Relaxed structures: TiSi3O8

One point defect at a time was put into TiSi3O8: O vacancy (site 1 of 4); Si vacancy (site 1 of 2); Si interstitial. The perfect cell has 24 atoms. Its lattice was held, and the atoms relaxed.

TiSi3O8 (C2), relaxed in PBEsol:
{"group": "C2", "cell": {"a": 7.425, "b": 7.435, "c": 7.374, "beta": 90.29}, "sites": [["O", "4c", 0.0739, 0.1545, 0.1893], ["O", "4c", 0.0966, 0.837, 0.3491], ["O", "4c", 0.1497, 0.5832, 0.5921], ["O", "4c", 0.1803, 0.4253, 0.9151], ["Si", "2b", 0, 0.7126, 0.5], ["Si", "4c", 0.2113, 0.9996, 0.2607], ["Ti", "2a", 0, 0.2883, 0]]}

A neutral O vacancy (site 1 of 4) in TiSi3O8 (C2), 24-atom cell, relaxed in PBEsol:
23
Lattice="7.425 0 -0.0187 0 -7.4347 0 -3.694 3.7173 -7.3648" pbc="T T T"
Ti 3.666 -1.668 -7.339
Ti 0.084 1.896 -7.304
O -1.251 2.934 -6.698
O 2.205 -1.017 -6.504
O -2.858 -2.533 -6.028
O 0.6 0.959 -5.851
Si -1.898 -3.699 -5.434
Si 1.562 -0.208 -5.23
O 4.627 -4.747 -4.572
O -0.665 -2.967 -4.644
O 2.827 0.569 -4.506
Si 0.178 -1.761 -3.901
Si 3.656 1.711 -3.682
O -0.947 -0.913 -3.075
O 2.542 -4.828 -2.911
O 1.226 -2.508 -2.904
O 4.6 0.922 -2.629
Si 1.957 -3.629 -1.987
Si 5.745 -0.009 -1.964
O -0.55 -6.508 -1.25
O 3.2 -2.93 -1.215
O 0.935 -4.17 -0.845
O 5.091 -0.902 -0.773

A neutral Si interstitial in TiSi3O8 (C2), 24-atom cell, relaxed in PBEsol:
25
Lattice="7.425 0 -0.0187 0 -7.4347 0 -3.694 3.7173 -7.3648" pbc="T T T"
Ti -0.094 2.166 -7.335
Ti 3.627 -1.548 -7.19
O -1.357 3.33 -6.752
O 2.227 -0.558 -6.685
Si -1.965 0.181 -6.602
O 3.989 -2.731 -5.886
O 0.749 1.453 -5.879
Si -2.231 -3.728 -5.435
Si 1.501 0.115 -5.384
O 4.496 2.33 -4.914
O 0.406 -0.971 -4.842
O -1.282 -3.003 -4.335
O 2.604 0.509 -4.259
Si -0.148 -2.017 -3.718
Si 3.717 1.555 -3.705
O 1.084 -2.956 -3.224
O 4.838 0.714 -2.928
O 2.978 -4.783 -2.768
O -0.764 -1.187 -2.485
Si 2.163 -3.528 -2.173
Si 5.856 0.068 -1.834
O 3.145 -2.399 -1.581
O -0.504 -6.242 -1.338
O 1.307 -4.114 -0.826
O 4.967 -0.513 -0.612
